Crystal record: Na3CuV3O8 (P-1)

The starting structure is that of Li3Fe3NiO8 (R-3m), with Fe replaced by V, Ni replaced by Cu, and Li replaced by Na.

VASP relaxed the atoms and the lattice in PBE+U, with PBE PAW potentials (O, Na_pv, V_pv, Cu), a 520 eV cutoff, Gaussian smearing of 0.05 eV, U = 3.25 eV on V d and 5×5×5 k-points along the computed cell's own vectors. r2SCAN was run once at that geometry, with no U, from the same starting spins. The spins are collinear and spin–orbit coupling is left out, so no moment has an orbital part. An atom's moment is the part within a sphere round it, so the atoms' moments needn't add up to the cell's. In a test, such moments on V to Ni lay typically 0.2 to 0.4 μB from measured ordered moments. In a test, a search of spin orders like the one below ended with antiparallel spins for three in four known antiferromagnets, and with parallel ones for seven in eight ferromagnets.

Computing times, on virtual CPUs of a shared server
Method | k-points | Work | Runs | Total CPU time
PBE+U (VASP) | 5×5×5 | 1 cell of 15 atoms, relaxed | 16 | 13 h
r2SCAN (VASP) | 5×5×5 | 1 cell of 15 atoms, fixed geometry | 1 | 2.2 h
A total includes any relaxation, mostly from another method's geometry, and further runs for band edges, spin states, other properties or references, whose cells and meshes can differ.

The PBE+U formation energy is against the pure elements, each relaxed by the same method but with no U on V. It includes the fitted corrections of Wang et al. (2021) that the Materials Project uses: −0.687 eV for each O and −1.700 eV for each V. In a test on known compounds, such values lay typically 0.05 eV per atom from measured enthalpies, and over 0.18 in one case of ten. It doesn't show whether the crystal is stable against other compounds.

The crystal is triclinic, P-1 (No. 2), with a = 5.926 Å, b = 6.045 Å, c = 6.418 Å, α = 62.7°, β = 63.2°, γ = 61.7°. These and the sites are of the conventional cell, and the computed one has 15 atoms.

Element | Site | Position | Spin moment in PBE+U (μB) | Spin moment in r2SCAN (μB)
O | 2i | 0.2629, 0.7565, 0.2046 | 0.01 | 0.03
O | 2i | 0.2395, 0.1921, 0.8007 | −0.03 | −0.04
O | 2i | 0.7720, 0.2705, 0.1884 | 0.11 | 0.11
O | 2i | 0.2834, 0.2771, 0.1855 | 0.03 | 0.03
Na | 1b | 0, 0, 1/2 | 0.00 | 0.00
Na | 1g | 0, 1/2, 1/2 | 0.00 | 0.00
Na | 1h | 1/2, 1/2, 1/2 | 0.00 | 0.00
V | 1e | 1/2, 1/2, 0 | 1.04 | 1.08
V | 1d | 1/2, 0, 0 | 1.86 | 1.70
V | 1a | 0, 0, 0 | 1.07 | 1.10
Cu | 1c | 0, 1/2, 0 | 0.54 | 0.59

Net spin moment of the 15-atom cell: PBE+U gives 5.00 μB, r2SCAN gives 5.00 μB
Formation energy: PBE+U gives −2.119 eV/atom
Volume: PBE+U gives 11.45 Å³ per atom

In PBE+U the state given has parallel spins, and a gap at the computed k-points. Its spins started with sizes of 3 μB on V and 1 μB on Cu. The crystal was first relaxed from a start with parallel spins, and one other pattern of signs was then tried at that geometry. The first state was taken further. The other had antiparallel spins that don't cancel, with a net moment of 1.17 μB for this cell, and lay 82 meV per atom of V above it. An order that wasn't tried may lie lower. While the symmetry was kept, the lowest of these states had partly filled d levels and no gap. So it was relaxed again with no symmetry, which lets the d orbitals fill otherwise. That lowered it by 42 meV per atom, and gave the structure and values here. The orders weren't compared again. Any distortions of under 0.02 Å were then averaged out. The crystal started in the space group R-3m and ended in P-1. That change may belong to this one state at 0 K, and need not be seen in a sample.